Relaxed structures: Mg3ZnS4

Films of Mg3ZnS4 with (11-20) faces were cut to different thicknesses. Each has the bulk's composition, and bare surfaces. The in-plane lattice was held at the bulk's, and all atoms relaxed.

The (11-20) surface of Mg3ZnS4 (P-6m2), 4.2 Å film, relaxed in PBEsol (VASP):
16
Lattice="10.5724 0 0 0 7.3089 0 0 0 15.1102" pbc="T T F"
S 0 1.331 6.313
S 2.629 5.991 6.331
S 7.943 5.991 6.331
S 5.286 1.246 6.386
Mg 0 6.236 6.715
Mg 2.553 1.04 6.769
Mg 8.02 1.04 6.769
Zn 5.286 6.361 6.999
Zn 5.286 2.707 8.111
Mg 2.553 4.694 8.341
Mg 8.02 4.694 8.341
Mg 0 2.581 8.395
S 5.286 4.9 8.724
S 2.629 2.337 8.779
S 7.943 2.337 8.779
S 0 4.986 8.797

The (11-20) surface of Mg3ZnS4 (P-6m2), 6.3 Å film, relaxed in PBEsol (VASP):
24
Lattice="10.5724 0 0 0 7.3089 0 0 0 17.2204" pbc="T T F"
S 0 1.337 6.361
S 2.643 5.985 6.377
S 7.929 5.985 6.377
S 5.286 1.28 6.483
Mg 0 6.239 6.613
Mg 2.577 1.042 6.66
Mg 7.996 1.042 6.66
Zn 5.286 6.365 6.902
Zn 5.286 2.23 8.61
Mg 0 2.377 8.61
S 2.662 2.463 8.61
S 7.91 2.463 8.61
S 5.286 4.846 8.61
S 0 4.861 8.61
Mg 2.607 4.958 8.61
Mg 7.966 4.958 8.61
Zn 5.286 6.365 10.318
Mg 2.577 1.042 10.561
Mg 7.996 1.042 10.561
Mg 0 6.239 10.607
S 5.286 1.28 10.738
S 2.643 5.985 10.844
S 7.929 5.985 10.844
S 0 1.337 10.859

The (11-20) surface of Mg3ZnS4 (P-6m2), 8.4 Å film, relaxed in PBEsol (VASP):
32
Lattice="10.5724 0 0 0 7.3089 0 0 0 19.3306" pbc="T T F"
S 0 1.331 6.327
S 2.654 5.984 6.34
S 7.918 5.984 6.34
S 5.286 1.273 6.516
Mg 0 6.242 6.622
Mg 2.586 1.033 6.697
Mg 7.986 1.033 6.697
Zn 5.286 6.365 6.975
Mg 0 2.416 8.529
Mg 2.604 4.908 8.517
Mg 7.968 4.908 8.517
Zn 5.286 2.371 8.568
S 0 4.882 8.631
S 2.649 2.449 8.651
S 7.923 2.449 8.651
S 5.286 4.845 8.687
S 5.286 1.19 10.644
S 0 1.228 10.699
S 2.649 6.103 10.68
S 7.923 6.103 10.68
Mg 2.604 1.254 10.814
Mg 7.968 1.254 10.814
Zn 5.286 6.025 10.762
Mg 0 6.07 10.802
Zn 5.286 2.71 12.356
Mg 2.586 4.687 12.633
Mg 7.986 4.687 12.633
Mg 0 2.587 12.709
S 5.286 4.927 12.814
S 2.654 2.329 12.991
S 7.918 2.329 12.991
S 0 4.986 13.003

The (11-20) surface of Mg3ZnS4 (P-6m2), 10.6 Å film, relaxed in PBEsol (VASP):
40
Lattice="10.5724 0 0 0 7.3089 0 0 0 21.4408" pbc="T T F"
S 0 1.321 6.322
S 2.671 5.976 6.35
S 7.901 5.976 6.35
S 5.286 1.271 6.551
Mg 0 6.236 6.603
Mg 2.597 1.028 6.676
Mg 7.975 1.028 6.676
Zn 5.286 6.351 6.974
Mg 0 2.407 8.531
Mg 2.613 4.921 8.545
Mg 7.959 4.921 8.545
Zn 5.286 2.362 8.618
S 2.65 2.457 8.615
S 7.922 2.457 8.615
S 0 4.875 8.599
S 5.286 4.847 8.71
S 0 1.25 10.72
Mg 2.607 1.223 10.72
S 5.286 1.208 10.72
Mg 7.965 1.223 10.72
Mg 0 6.107 10.72
S 2.639 6.092 10.72
Zn 5.286 6.111 10.72
S 7.933 6.092 10.72
S 5.286 4.847 12.731
Zn 5.286 2.362 12.823
S 2.65 2.457 12.826
S 7.922 2.457 12.826
S 0 4.875 12.842
Mg 0 2.407 12.91
Mg 2.613 4.921 12.896
Mg 7.959 4.921 12.896
Zn 5.286 6.351 14.467
Mg 2.597 1.028 14.765
Mg 7.975 1.028 14.765
Mg 0 6.236 14.837
S 5.286 1.271 14.89
S 0 1.321 15.119
S 2.671 5.976 15.091
S 7.901 5.976 15.091
